Relaxed structures: Mg2Pb4S3Se3

In Mg2Pb4S3Se3, one S atom in 6 (site 2 of 3) was replaced by Cl, As or Sb. All runs used one cell of 24 atoms, in which the atoms and the lattice relaxed.

Mg2Pb4S3Se3 (P1), relaxed in r2SCAN:
24
Lattice="-2.3733 -4.1075 6.6683 -2.3718 4.1055 6.6676 -8.5498 2.0523 -6.7549" pbc="T T T"
Mg -8.552 2.052 -6.728
Pb -6.146 2.052 -3.316
S -8.867 2.051 -1.853
Pb -7.465 -0.002 -0.218
Pb -7.464 4.104 -0.218
Mg -10.924 2.051 -0.06
Se -9.904 0 1.531
Se -9.903 4.107 1.531
Se -6.141 2.05 1.581
S -2.087 0 1.739
Pb -4.757 0 3.33
Pb -8.519 2.051 3.352
S -11.24 2.05 4.815
S -7.135 0 4.986
S -7.134 4.106 4.986
Se -3.339 -2.056 5.08
Se -3.339 2.05 5.08
Pb -5.871 -2.053 6.711
Pb -5.87 2.053 6.71
Se -8.514 2.049 8.249
S -4.459 -0.001 8.407
Mg -3.575 -2.055 9.973
Pb -7.13 -0.001 9.998
Mg -3.574 2.052 9.973

Mg2Pb4S3Se3 (P1), relaxed in PBEsol:
24
Lattice="-2.3557 -4.077 6.6236 -2.3537 4.0741 6.6225 -8.4176 2.0366 -6.6854" pbc="T T T"
Mg -8.415 2.037 -6.656
Pb -6.064 2.036 -3.27
S -8.731 2.035 -1.826
S -4.71 0.001 -1.655
Pb -7.342 -0.004 -0.205
Pb -7.341 4.072 -0.206
Mg -10.77 2.035 -0.033
Se -9.774 0 1.544
Se -9.773 4.075 1.543
Se -6.054 2.034 1.583
S -2.084 0 1.733
Pb -4.69 -0.001 3.311
Pb -8.419 2.035 3.353
S -11.086 2.033 4.797
S -7.064 0 4.968
Se -3.298 -2.041 5.051
Se -3.297 2.034 5.051
Pb -5.815 -2.038 6.672
Pb -5.814 2.037 6.671
Se -8.409 2.033 8.206
S -4.439 -0.002 8.356
Mg -3.546 -2.04 9.904
Pb -7.045 -0.002 9.934
Mg -3.545 2.035 9.904

Cl substituting for S (site 2 of 3) in Mg2Pb4S3Se3 (P1), 1 in 6, relaxed in r2SCAN:
24
Lattice="-2.3461 -4.0602 6.5726 -2.3519 4.0685 6.5757 -8.8759 2.0359 -6.8037" pbc="T T T"
Pb -6.456 1.994 -3.424
S -9.246 2.048 -1.966
Mg -11.193 -1.993 -0.272
Pb -7.645 0.011 -0.31
Pb -7.751 4.051 -0.34
Pb -3.515 1.957 0.088
Se -10.159 -0.008 1.377
Se -10.16 4.079 1.391
Se -6.365 -2.012 1.48
Se -6.357 2.04 1.475
S -2.078 -0.003 1.705
Pb -4.691 0.008 3.14
Mg -12.382 0.069 3.077
Pb -8.773 2.1 3.16
Pb -4.924 4.066 3.213
S -11.543 2.048 4.633
Cl -7.145 0.002 4.872
S -7.186 4.057 4.89
Se -3.413 -2.032 4.974
Se -3.395 2.048 4.997
Mg -2.39 -0.023 6.559
Pb -5.85 2.105 6.66
S -4.375 0.004 8.288
Mg -3.549 1.975 9.897

Cl substituting for S (site 2 of 3) in Mg2Pb4S3Se3 (P1), 1 in 6, relaxed in PBEsol:
24
Lattice="-2.3308 -4.0334 6.5741 -2.3281 4.0283 6.572 -8.6816 2.0142 -6.7616" pbc="T T T"
Pb -6.323 1.962 -3.381
S -9.003 2.01 -1.942
S -4.811 -0.008 -1.686
Pb -7.479 0.004 -0.282
Pb -7.579 4.014 -0.292
Mg -10.974 -1.986 -0.228
Pb -3.48 1.937 0.089
Se -9.99 -0.015 1.409
Se -9.989 4.026 1.412
Se -6.198 -2.012 1.507
Se -6.197 2.019 1.499
S -2.072 -0.004 1.725
Mg -12.16 0.041 3.109
Pb -4.625 0.004 3.16
Pb -8.63 2.071 3.19
S -11.29 2.018 4.648
Cl -7.081 -0.01 4.887
Se -3.354 -2.017 4.986
Se -3.314 2.02 5.008
Mg -2.368 -0.033 6.573
Pb -5.796 2.081 6.658
S -4.398 0.001 8.301
Pb -7.124 -0.01 9.807
Mg -3.521 1.966 9.887

As substituting for S (site 2 of 3) in Mg2Pb4S3Se3 (P1), 1 in 6, relaxed in r2SCAN:
24
Lattice="-2.3669 -4.0913 6.6824 -2.3603 4.1094 6.6959 -8.5357 2.0323 -6.7796" pbc="T T T"
Mg -8.548 2.03 -6.74
Pb -6.125 2.038 -3.325
S -8.802 2.062 -1.842
Pb -7.457 -0.013 -0.228
Pb -7.417 4.089 -0.21
Mg -10.9 2.045 -0.055
Se -9.881 0.011 1.532
Se -9.973 4.087 1.508
Se -6.085 2.049 1.599
S -2.03 0.013 1.78
Pb -4.777 0.007 3.342
Mg -1.206 2.037 3.294
Pb -8.499 2.044 3.356
S -11.171 2.051 4.827
As -7.182 0.003 5.011
S -7.139 4.102 5.006
Se -3.287 -2.048 5.101
Se -3.308 2.046 5.088
Pb -5.89 -2.032 6.706
Pb -5.903 2.058 6.695
Se -8.461 2.058 8.286
S -4.481 -0.016 8.443
Pb -7.061 0.013 10.035
Mg -3.564 2.073 9.99

As substituting for S (site 2 of 3) in Mg2Pb4S3Se3 (P1), 1 in 6, relaxed in PBEsol:
24
Lattice="-2.3522 -4.0603 6.6376 -2.3457 4.0773 6.6503 -8.4052 2.017 -6.7065" pbc="T T T"
Mg -8.408 2.019 -6.67
Pb -6.048 2.021 -3.279
S -8.681 2.044 -1.818
S -4.727 -0.007 -1.662
Pb -7.328 -0.013 -0.207
Pb -7.314 4.057 -0.192
Mg -10.751 2.024 -0.028
Se -9.756 0.01 1.545
Se -9.844 4.058 1.522
Se -6.011 2.032 1.596
S -2.028 0.012 1.769
Pb -4.709 0.006 3.326
Pb -8.401 2.03 3.358
S -11.039 2.035 4.806
As -7.104 0.004 4.992
Se -3.259 -2.034 5.07
Se -3.271 2.026 5.058
Pb -5.824 -2.02 6.675
Pb -5.825 2.042 6.67
Se -8.366 2.038 8.24
S -4.46 -0.012 8.389
Mg -3.54 -2.032 9.915
Mg -3.538 2.055 9.932
Pb -7.005 0.011 9.971

Sb substituting for S (site 2 of 3) in Mg2Pb4S3Se3 (P1), 1 in 6, relaxed in r2SCAN:
24
Lattice="-2.3802 -4.1102 6.7102 -2.3665 4.1345 6.73 -8.5901 2.0306 -6.8169" pbc="T T T"
Pb -6.207 1.986 -3.399
S -8.857 2.071 -1.842
Pb -7.463 -0.015 -0.212
Pb -7.54 4.093 -0.184
Mg -10.954 -2.062 -0.107
Se -9.921 0.008 1.526
Se -10.12 4.087 1.48
Se -6.125 2.057 1.599
S -1.968 0.035 1.817
Pb -4.723 0.009 3.293
Pb -8.568 2.111 3.31
S -11.243 2.056 4.841
Sb -7.224 -0.005 5.039
S -7.173 4.117 5.028
Se -3.32 -2.061 5.114
Se -3.344 2.055 5.096
Mg -2.399 -0.005 6.732
Pb -5.852 -2.089 6.82
Pb -5.88 2.129 6.778
Se -8.517 2.065 8.318
S -4.512 -0.04 8.473
Mg -3.56 -2.032 10.049
Pb -7.152 0.013 10.08
Mg -3.575 2.07 10.087

Sb substituting for S (site 2 of 3) in Mg2Pb4S3Se3 (P1), 1 in 6, relaxed in PBEsol:
24
Lattice="-2.3641 -4.0806 6.6691 -2.3518 4.0975 6.6838 -8.4588 2.0193 -6.7471" pbc="T T T"
Pb -6.128 1.966 -3.353
S -8.728 2.048 -1.82
S -4.757 -0.012 -1.672
Pb -7.344 -0.012 -0.196
Pb -7.43 4.064 -0.16
Mg -10.801 -2.037 -0.082
Pb -3.442 1.988 0.108
Se -9.801 0.009 1.54
Se -9.99 4.063 1.49
Se -6.05 2.043 1.597
S -1.955 0.024 1.809
Mg -11.984 0 3.243
Pb -4.654 0.006 3.271
Pb -8.477 2.1 3.312
S -11.096 2.041 4.823
Sb -7.134 -0.002 5.017
Se -3.299 -2.044 5.083
Se -3.301 2.034 5.068
Mg -2.383 -0.014 6.689
Pb -5.804 2.109 6.757
Se -8.417 2.04 8.274
S -4.494 -0.026 8.43
Pb -7.074 0.004 10.015
Mg -3.554 2.042 10.026
